Relaxed structures: In5AlAs6

Films of In5AlAs6 with (10-10) faces were cut to different thicknesses. Each has the bulk's composition, and bare surfaces. Indices refer to the conventional cell of the ordered crystal (P31m). On the hexagonal axes of the simpler crystal in which Al and In aren't told apart, (10-10) is of the type {11-20}. The in-plane lattice was held at the bulk's, and all atoms relaxed.

In5AlAs6 (P31m), relaxed in HSE06 (our DFT code):
{"group": "P31m", "cell": {"a": 7.374, "c": 6.991}, "sites": [["Al", "1a", 0, 0, 0.001], ["As", "1a", 0, 0, 0.6468], ["As", "2b", "1/3", "2/3", 0.6215], ["As", "3c", 0, 0.3161, 0.12], ["In", "2b", "1/3", "2/3", 0.9998], ["In", "3c", 0, 0.3276, 0.4989]]}

In5AlAs6 (P31m), relaxed in r2SCAN+D3(BJ) (our DFT code):
{"group": "P31m", "cell": {"a": 7.334, "c": 6.963}, "sites": [["Al", "1a", 0, 0, 0.0008], ["As", "1a", 0, 0, 0.6477], ["As", "2b", "1/3", "2/3", 0.6217], ["As", "3c", 0, 0.3156, 0.12], ["In", "2b", "1/3", "2/3", 0.9999], ["In", "3c", 0, 0.3274, 0.4985]]}

In5AlAs6 (P31m), relaxed in LDA (CP2K):
{"group": "P31m", "cell": {"a": 7.296, "c": 6.933}, "sites": [["Al", "1a", 0, 0, 0.0008], ["As", "1a", 0, 0, 0.6473], ["As", "2b", "1/3", "2/3", 0.622], ["As", "3c", 0, 0.316, 0.1201], ["In", "2b", "1/3", "2/3", 0.9999], ["In", "3c", 0, 0.3275, 0.4983]]}

The (10-10) surface of In5AlAs6 (P31m), 6.4 Å film, relaxed in HSE06 (our DFT code):
12
Lattice="7.374 0 0 0 6.9911 0 0 0 17.242" pbc="T T F"
As 7.189 4.357 6.224
As 2.698 0.86 6.4
In 2.12 3.351 6.88
In 0.353 6.814 6.882
Al 3.611 0.182 8.621
As 6.031 0.947 8.621
In 6.197 3.658 8.621
As 3.683 4.627 8.621
In 2.12 3.351 10.362
In 0.353 6.814 10.36
As 2.698 0.86 10.842
As 7.189 4.357 11.018

The (10-10) surface of In5AlAs6 (P31m), 6.4 Å film, relaxed in PBEsol (our DFT code):
12
Lattice="7.3477 0 0 0 6.9737 0 0 0 17.242" pbc="T T F"
As 7.161 4.344 6.222
As 2.691 0.855 6.39
In 2.109 3.338 6.905
In 0.356 6.792 6.906
Al 3.576 0.192 8.621
As 5.997 0.952 8.621
In 6.196 3.652 8.621
As 3.685 4.625 8.621
In 2.109 3.338 10.337
In 0.356 6.792 10.336
As 2.691 0.855 10.852
As 7.161 4.344 11.02

The (10-10) surface of In5AlAs6 (P31m), 6.4 Å film, relaxed in r2SCAN (our DFT code):
12
Lattice="7.3701 0 0 0 6.9958 0 0 0 17.242" pbc="T T F"
As 7.186 4.359 6.222
As 2.697 0.86 6.402
In 2.122 3.352 6.881
In 0.35 6.818 6.882
Al 3.61 0.18 8.621
As 6.022 0.951 8.621
In 6.195 3.66 8.621
As 3.684 4.636 8.621
In 2.122 3.352 10.361
In 0.35 6.818 10.36
As 2.697 0.86 10.84
As 7.186 4.359 11.02

The (10-10) surface of In5AlAs6 (P31m), 6.4 Å film, relaxed in r2SCAN+D3(BJ) (our DFT code):
12
Lattice="7.3344 0 0 0 6.9632 0 0 0 17.242" pbc="T T F"
As 7.138 4.335 6.218
As 2.696 0.852 6.399
In 2.111 3.337 6.876
In 0.349 6.787 6.878
Al 3.594 0.183 8.621
As 5.998 0.947 8.621
In 6.165 3.647 8.621
As 3.661 4.616 8.621
In 2.111 3.337 10.366
In 0.349 6.787 10.364
As 2.696 0.852 10.843
As 7.138 4.335 11.024

The (10-10) surface of In5AlAs6 (P31m), 6.4 Å film, relaxed in LDA (CP2K):
12
Lattice="7.2959 0 0 0 6.9332 0 0 0 17.242" pbc="T T F"
As 7.112 4.316 6.239
As 2.671 0.847 6.409
In 2.101 3.32 6.918
In 0.346 6.754 6.918
Al 3.545 0.19 8.621
As 5.945 0.949 8.621
In 6.158 3.626 8.621
As 3.667 4.603 8.621
In 2.101 3.32 10.324
In 0.346 6.754 10.324
As 2.671 0.847 10.833
As 7.112 4.316 11.003

The (10-10) surface of In5AlAs6 (P31m), 12.7 Å film, relaxed in HSE06 (our DFT code):
24
Lattice="7.374 0 0 0 6.9911 0 0 0 23.605" pbc="T T F"
As 7.232 4.317 6.181
As 2.649 0.813 6.426
In 2.09 3.28 6.99
In 0.358 6.724 7.01
In 6.139 3.557 8.469
Al 3.656 0.087 8.55
As 6.01 0.895 8.632
As 3.701 4.578 8.601
As 2.525 0.904 10.608
As 0.005 4.403 10.671
In 7.37 0.066 10.78
In 2.508 3.563 10.751
In 3.683 0.066 12.825
In 6.195 3.563 12.854
As 3.692 4.403 12.934
As 6.212 0.904 12.997
As 2.323 0.895 14.973
As 0.014 4.578 15.004
Al 7.343 0.087 15.055
In 2.452 3.557 15.136
In 5.777 3.28 16.615
In 4.045 6.724 16.595
As 6.336 0.813 17.179
As 3.545 4.317 17.424

The (10-10) surface of In5AlAs6 (P31m), 12.7 Å film, relaxed in PBEsol (our DFT code):
24
Lattice="7.3477 0 0 0 6.9737 0 0 0 23.605" pbc="T T F"
As 7.205 4.304 6.197
As 2.639 0.809 6.435
In 2.073 3.264 7.036
In 0.364 6.697 7.055
In 6.127 3.547 8.483
Al 3.634 0.09 8.562
As 5.982 0.897 8.648
As 3.698 4.57 8.616
As 2.51 0.906 10.613
As 0.01 4.396 10.673
In 7.341 0.068 10.784
In 2.504 3.556 10.755
In 3.667 0.068 12.821
In 6.178 3.556 12.85
As 3.684 4.396 12.932
As 6.184 0.906 12.992
Al 7.308 0.09 15.043
As 2.308 0.897 14.957
As 0.024 4.57 14.989
In 2.454 3.547 15.122
In 4.038 6.697 16.55
In 5.747 3.264 16.569
As 6.312 0.809 17.17
As 3.531 4.304 17.408

The (10-10) surface of In5AlAs6 (P31m), 12.7 Å film, relaxed in r2SCAN (our DFT code):
24
Lattice="7.3701 0 0 0 6.9958 0 0 0 23.605" pbc="T T F"
As 7.226 4.319 6.18
As 2.648 0.814 6.432
In 2.089 3.282 6.992
In 0.356 6.728 7.01
In 6.136 3.558 8.469
Al 3.656 0.086 8.552
As 6.003 0.897 8.633
As 3.7 4.585 8.601
As 2.526 0.904 10.606
As 0.006 4.407 10.671
In 7.366 0.066 10.781
In 2.509 3.563 10.751
In 3.681 0.066 12.824
In 6.194 3.563 12.854
As 3.691 4.407 12.934
As 6.211 0.904 12.999
As 2.318 0.897 14.972
As 0.015 4.585 15.004
Al 7.341 0.086 15.053
In 2.451 3.558 15.136
In 5.774 3.282 16.613
In 4.041 6.728 16.595
As 6.333 0.814 17.173
As 3.541 4.319 17.425

The (10-10) surface of In5AlAs6 (P31m), 12.7 Å film, relaxed in r2SCAN+D3(BJ) (our DFT code):
24
Lattice="7.3344 0 0 0 6.9632 0 0 0 23.605" pbc="T T F"
As 7.181 4.295 6.186
As 2.645 0.806 6.436
In 2.077 3.266 7.002
In 0.354 6.696 7.021
In 6.106 3.543 8.479
Al 3.639 0.087 8.559
As 5.977 0.893 8.648
As 3.679 4.565 8.615
As 2.515 0.901 10.607
As 0.004 4.387 10.672
In 7.333 0.067 10.788
In 2.496 3.547 10.758
In 3.665 0.067 12.817
In 6.163 3.547 12.847
As 3.672 4.387 12.933
As 6.182 0.901 12.998
Al 7.306 0.087 15.046
As 2.31 0.893 14.957
As 0.012 4.565 14.99
In 2.439 3.543 15.126
In 5.745 3.266 16.603
In 4.022 6.696 16.584
As 6.312 0.806 17.169
As 3.514 4.295 17.419

The (10-10) surface of In5AlAs6 (P31m), 12.7 Å film, relaxed in LDA (CP2K):
24
Lattice="7.2959 0 0 0 6.9332 0 0 0 23.605" pbc="T T F"
As 7.151 4.278 6.237
As 2.621 0.804 6.481
In 2.062 3.249 7.067
In 0.354 6.661 7.083
In 6.088 3.524 8.511
Al 3.606 0.088 8.589
As 3.676 4.547 8.637
As 5.934 0.892 8.669
As 2.495 0.899 10.624
As 0.011 4.371 10.685
In 7.291 0.066 10.785
In 2.487 3.532 10.758
In 3.643 0.066 12.82
In 6.135 3.532 12.847
As 3.659 4.371 12.92
As 6.143 0.899 12.981
As 2.286 0.892 14.936
Al 7.254 0.088 15.016
As 0.028 4.547 14.968
In 2.44 3.524 15.094
In 5.71 3.249 16.538
In 4.002 6.661 16.522
As 6.269 0.804 17.124
As 3.503 4.278 17.368

The (10-10) surface of In5AlAs6 (P31m), 19.1 Å film, relaxed in HSE06 (our DFT code):
36
Lattice="7.374 0 0 0 6.9911 0 0 0 29.968" pbc="T T F"
As 7.219 4.298 6.17
As 2.644 0.791 6.424
In 2.081 3.261 6.962
In 0.352 6.702 7.003
In 6.137 3.537 8.464
Al 3.649 0.07 8.552
As 6.006 0.875 8.63
As 3.697 4.559 8.565
As 2.529 0.878 10.621
In 2.495 3.537 10.7
As 7.369 4.378 10.671
In 0.001 0.041 10.769
In 3.69 0.043 12.853
In 6.189 3.535 12.865
As 3.704 4.39 12.861
As 6.209 0.885 12.986
Al 0.017 0.043 14.984
As 2.342 0.88 14.984
In 2.423 3.526 14.984
As 0.006 4.558 14.984
As 6.209 0.885 16.982
In 3.69 0.043 17.115
In 6.189 3.535 17.103
As 3.704 4.39 17.107
In 0.001 0.041 19.199
As 2.529 0.878 19.347
In 2.495 3.537 19.268
As 7.369 4.378 19.297
As 6.006 0.875 21.338
Al 3.649 0.07 21.416
As 3.697 4.559 21.403
In 6.137 3.537 21.504
In 2.081 3.261 23.006
In 0.352 6.702 22.965
As 2.644 0.791 23.544
As 7.219 4.298 23.798

The (10-10) surface of In5AlAs6 (P31m), 19.1 Å film, relaxed in PBEsol (our DFT code):
36
Lattice="7.3477 0 0 0 6.9737 0 0 0 29.968" pbc="T T F"
As 7.189 4.286 6.198
As 2.634 0.787 6.447
In 2.062 3.245 7.02
In 0.358 6.675 7.062
In 6.124 3.527 8.492
Al 3.626 0.073 8.579
As 3.693 4.552 8.589
As 5.978 0.876 8.659
As 2.517 0.88 10.641
In 2.489 3.53 10.713
As 7.346 4.372 10.687
In 0 0.043 10.786
In 3.677 0.043 12.861
In 6.169 3.524 12.871
As 3.693 4.381 12.87
As 6.185 0.884 12.995
Al 0.021 0.041 14.984
As 2.337 0.878 14.984
In 2.414 3.515 14.984
As 0.006 4.546 14.984
As 6.185 0.884 16.973
In 3.677 0.043 17.107
In 6.169 3.524 17.097
As 3.693 4.381 17.098
In 0 0.043 19.182
As 2.517 0.88 19.327
In 2.489 3.53 19.255
As 7.346 4.372 19.281
As 5.978 0.876 21.309
Al 3.626 0.073 21.389
As 3.693 4.552 21.379
In 6.124 3.527 21.476
In 2.062 3.245 22.948
In 0.358 6.675 22.906
As 2.634 0.787 23.521
As 7.189 4.286 23.77

The (10-10) surface of In5AlAs6 (P31m), 19.1 Å film, relaxed in r2SCAN (our DFT code):
36
Lattice="7.3701 0 0 0 6.9958 0 0 0 29.968" pbc="T T F"
As 7.212 4.301 6.17
As 2.643 0.792 6.431
In 2.078 3.263 6.966
In 0.349 6.706 7.005
In 6.133 3.539 8.466
Al 3.648 0.068 8.555
As 5.999 0.876 8.632
As 3.696 4.567 8.565
As 2.531 0.879 10.62
In 2.496 3.538 10.701
As 7.366 4.382 10.672
In 0.002 0.041 10.771
In 3.689 0.043 12.853
In 6.187 3.535 12.866
As 3.703 4.394 12.862
As 6.208 0.886 12.99
Al 0.018 0.041 14.984
As 2.338 0.88 14.984
In 2.421 3.527 14.984
As 0.006 4.566 14.984
As 6.208 0.886 16.978
In 3.689 0.043 17.115
In 6.187 3.535 17.102
As 3.703 4.394 17.106
In 0.002 0.041 19.197
As 2.531 0.879 19.348
In 2.496 3.538 19.267
As 7.366 4.382 19.296
As 5.999 0.876 21.336
Al 3.648 0.068 21.413
As 3.696 4.567 21.403
In 6.133 3.539 21.502
In 2.078 3.263 23.002
In 0.349 6.706 22.963
As 2.643 0.792 23.537
As 7.212 4.301 23.798

The (10-10) surface of In5AlAs6 (P31m), 19.1 Å film, relaxed in r2SCAN+D3(BJ) (our DFT code):
36
Lattice="7.3344 0 0 0 6.9632 0 0 0 29.968" pbc="T T F"
As 7.166 4.276 6.192
As 2.64 0.784 6.452
In 2.067 3.247 6.99
In 0.348 6.674 7.031
In 6.103 3.524 8.492
Al 3.631 0.069 8.579
As 3.675 4.547 8.593
As 5.973 0.872 8.662
As 2.52 0.875 10.638
In 2.483 3.522 10.721
As 7.328 4.362 10.69
In 0.003 0.042 10.792
In 3.671 0.044 12.863
In 6.157 3.519 12.876
As 3.685 4.374 12.872
As 6.178 0.882 13.001
Al 0.019 0.042 14.984
As 2.327 0.876 14.984
In 2.408 3.51 14.984
As 0.006 4.546 14.984
As 6.178 0.882 16.967
In 3.671 0.044 17.105
In 6.157 3.519 17.092
As 3.685 4.374 17.096
In 0.003 0.042 19.176
In 2.483 3.522 19.247
As 2.52 0.875 19.33
As 7.328 4.362 19.278
As 5.973 0.872 21.306
Al 3.631 0.069 21.389
As 3.675 4.547 21.375
In 6.103 3.524 21.476
In 0.348 6.674 22.937
In 2.067 3.247 22.978
As 2.64 0.784 23.516
As 7.166 4.276 23.776

The (10-10) surface of In5AlAs6 (P31m), 19.1 Å film, relaxed in LDA (CP2K):
36
Lattice="7.2959 0 0 0 6.9332 0 0 0 29.968" pbc="T T F"
As 7.136 4.261 6.261
As 2.616 0.782 6.515
In 2.051 3.23 7.074
In 0.348 6.639 7.114
In 6.084 3.505 8.542
Al 3.599 0.072 8.627
As 3.671 4.53 8.634
As 5.93 0.872 8.705
As 2.501 0.875 10.673
In 2.473 3.508 10.741
As 7.295 4.347 10.721
In 0.001 0.042 10.814
In 3.652 0.041 12.878
In 6.125 3.5 12.888
As 3.668 4.355 12.884
As 6.143 0.878 13.011
Al 0.021 0.039 14.984
As 2.318 0.872 14.984
In 2.397 3.492 14.984
As 0.007 4.522 14.984
As 6.143 0.878 16.957
In 3.652 0.041 17.09
In 6.125 3.5 17.08
As 3.668 4.355 17.084
In 0.001 0.042 19.154
In 2.473 3.508 19.227
As 7.295 4.347 19.247
As 2.501 0.875 19.295
Al 3.599 0.072 21.341
As 5.93 0.872 21.263
As 3.671 4.53 21.334
In 6.084 3.505 21.426
In 2.051 3.23 22.894
In 0.348 6.639 22.854
As 2.616 0.782 23.453
As 7.136 4.261 23.707
